Monoclinic Ac3H3Br2ClI3 from first principles

This crystal was derived from AcHBrI (R3m) by replacing 33.3% of the Br by Cl in an ordered pattern.

We optimised the atoms and lattice with plane-wave r2SCAN+D3(BJ) in our DFT code, keeping the symmetry. For comparison we relaxed it with the hybrid HSE06+D3(BJ) (our DFT code) and rVV10 (our DFT code).

Computing times, on virtual CPUs of a shared AMD EPYC server
Method | k-points | One run
r2SCAN+D3(BJ) (our DFT code) | 4×4×4 | 79 s on 2 CPUs
rVV10 (our DFT code) | 4×4×4 | 67 s on 2 CPUs
LAK (VASP) | 4×4×4 | not given
MS0 (VASP) | 4×4×4 | not given
HISS+SOC (our DFT code) | 2×2×2 | 4.6 min on 6 CPUs
HSE06+D3(BJ) (our DFT code) | 2×2×2 | 58 s on 2 CPUs
One run is the wall time to compute the 12-atom cell from scratch, at fixed geometry with those k-points, plus any analysis of its bands, orbitals and charges, which differs between methods. Semilocal runs correct the energies, forces and stresses of HSE06+D3(BJ) (our DFT code) for a coarse k-mesh, and a single run's time leaves them out.

Spin-orbit coupling is left out of the properties listed below, though the crystal holds Ac and I. The formation energy's elemental references include the Br2 molecule and the I2 molecule. HSE06+D3(BJ) (our DFT code): In tests on layered crystals, this functional made a layer's own lattice about 1% too small, and put the layers about 3% too close. The HSE06+D3(BJ) k-mesh is coarse, which can put its gap about 0.05 eV off.

The crystal is monoclinic (Cm). Its primitive cell in POSCAR format:
Ac3H3Br2ClI3
1.0
0.0001 7.4956 -0.0021
6.4916 3.7479 -0.0041
-2.1604 -1.2473 -7.4031
H Cl Br I Ac
3 1 2 3 3
Direct
0.6656 0.0011 0.0001
0 0.332 0.9993
0.3344 0.6667 0.0001
0 0.5876 0.7621
0.3335 0.9115 0.7338
0.6665 0.245 0.7338
0.6677 0.4336 0.3019
0 0.7669 0.305
0.3323 0.1014 0.3019
0 0.9967 0.996
0.3314 0.334 0.9961
0.6686 0.6654 0.9961

Property | Method and value
Band gap (eV) | r2SCAN+D3(BJ) gives 4.29, HSE06+D3(BJ) gives 4.71, rVV10 gives 3.58
Formation energy (eV/atom) | r2SCAN+D3(BJ) gives −1.898, rVV10 gives −1.746
Volume per atom (Å³) | r2SCAN+D3(BJ) gives 30.02, HSE06+D3(BJ) gives 28.29, rVV10 gives 29.92
Bulk modulus (GPa) | HSE06+D3(BJ) gives 26, rVV10 gives 25

In r2SCAN+D3(BJ) the gap is indirect; the valence edge is mainly I p; the conduction edge is mainly Ac d.

At 0 K, r2SCAN+D3(BJ) finds no imaginary vibration at the zone centre.